CdHg2Zn3Te6 (Cm)

The starting structure is that of ZnTe (P6_3mc), with 1/6 of the Zn replaced by Cd and 1/3 of the Zn replaced by Hg in one ordered arrangement.

How was it computed?
We optimised the atoms and lattice with plane-wave PBEsol in VASP, keeping the symmetry. We then ran the hybrid HSE06@PBE (GPAW) on the result. For comparison we relaxed it with the machine-learned potential SevenNet-l3i5+D3(BJ).

Computing times, on virtual CPUs of a shared server
Method | k-points | One run
PBEsol (VASP) | 6×4×6 | not given
LAK (VASP) | 6×4×6 | not given
HSE06@PBE (GPAW) | 3×2×3 | 13 min on 4 CPUs
SevenNet-l3i5+D3(BJ) | n/a | under 1 s on 1 CPU
One run is the wall time to compute the 12-atom cell from scratch, at fixed geometry with those k-points, plus any analysis of its bands, orbitals and charges, which differs between methods.

Spin-orbit coupling is left out of the properties listed below, though the crystal holds Hg and Te.

Where are the atoms?
The crystal is monoclinic (Cm). Its primitive cell in extended XYZ format, in Å:
12
Lattice="0 4.4298 0 0.002 0 7.2837 11.5692 -2.2149 0.0032" pbc="T T T"
Zn 10.4 0 3.672
Zn 1.29 2.215 0.022
Zn 2.451 0 3.656
Cd 5.015 0 0.006
Te 9.145 2.215 4.433
Te 10.441 0 1.025
Te 4.951 0 4.495
Te 6.468 2.215 0.831
Te 1.3 2.215 4.631
Te 2.401 0 0.994
Hg 9.128 2.215 7.225
Hg 6.435 2.215 3.625

Zn has 4 Te at 2.62 to 2.68 Å; Cd has 4 Te at 2.77 to 2.80 Å; Hg has 4 Te at 2.79 to 2.83 Å.

What does the calculation predict?
Property | Method and value
Band gap (eV) | PBEsol gives 0.26, HSE06@PBE gives 1.12
Formation energy (eV/atom) | PBEsol gives −0.290, SevenNet-l3i5+D3(BJ) gives −0.276
Volume per atom (Å³) | PBEsol gives 31.11, SevenNet-l3i5+D3(BJ) gives 31.56

The PBEsol gap is so narrow that the bands may be crossed or inverted.

What is known of its stability?
At 0 K, SevenNet-l3i5+D3(BJ) finds a vibration that is very soft or unstable.